Crystal record: UAu2Ge2 (I4/mmm)

This crystal was modelled from UCu2Ge2 (I4/mmm) by replacing Cu by Au.

Method
The geometry is from PBEsol (our DFT code, 420 eV cutoff) under symmetry constraints. Single-point runs followed with the hybrid HSE06 (our DFT code).

Computing times, on virtual CPUs of a shared AMD EPYC server
Method | k-points | One run
PBEsol (our DFT code) | 10×10×10 | 74 s on 2 CPUs
r2SCAN+SOC (VASP) | 10×10×10 | not given
r2SCAN (VASP) | 10×10×10 | not given
r2SCAN-L (VASP) | 10×10×10 | not given
HSE06 (our DFT code) | 8×8×8 | 5.7 min on 16 CPUs
One run is the wall time to compute the 5-atom cell from scratch, at fixed geometry with those k-points, plus any analysis of its bands, orbitals and charges, which differs between methods.

A machine-learned potential finds that this structure, once disturbed, distorts and gains at least 15 meV per atom. In compounds of U, Np and Pu the orbital moment opposes the spin and is usually the larger, so a spin moment doesn't compare with a measured moment. Several 5f metals to which DFT gives moments, such as δ-Pu and UAl2, really have no magnetic order. Spin-orbit coupling is strong in a 5f shell, and a method leaves it out unless its name or settings say otherwise. Spin-orbit coupling splits 5f bands by about 1 eV, so the gaps, masses and densities of states of a method without it are rough. PBEsol: Without a Hubbard U, the 5f levels lie too near the Fermi level, and PBEsol's volumes for magnetic 5f compounds are typically 4 to 5% below the measured ones. HSE06: A partly filled 5f shell can settle in one of several states, which need not be the lowest, nor the same in every cell. HSE06 tends to make a metal's bands too wide and its moments too large, so a GGA is often nearer to measurement. The density of states is a broadened average over interpolated bands, and can be 20% or more from the value at the Fermi level itself. Bulk UAu2Ge2 was computed with parallel spins. At its relaxed geometry under PBEsol, the lower of two antiparallel starts ends about 30 meV per magnetic atom lower, so the moment, gap and stability given are not the ground state's.

Structure
The crystal is tetragonal (I4/mmm). Its primitive cell in POSCAR format:
UAu2Ge2
1.0
0 -4.1708 0
-4.1708 0 0
2.0854 -2.0854 -5.4922
Au Ge U
2 2 1
Direct
0.75 0.75 0.5
0.25 0.25 0.5
0.3908 0.6092 0.2183
0.6092 0.3908 0.7817
0 0 0

Stability
At 0 K, the machine-learned potential SevenNet-0 finds it unstable against strain.

Properties
Property | Method and value
Formation energy (eV/atom) | PBEsol gives −0.085
Spin moment per atom (μB) | PBEsol gives 0.55, HSE06 gives 0.59
Volume per atom (Å³) | PBEsol gives 19.11
Density of states at E_F (states/eV per atom) | PBEsol gives 1.67, HSE06 gives 0.22

It has no band gap in PBEsol, and the states at the Fermi level are mainly U f. It has none in HSE06 either. r2SCAN in the program VASP disagrees on the formation energy, giving −0.254 eV/atom.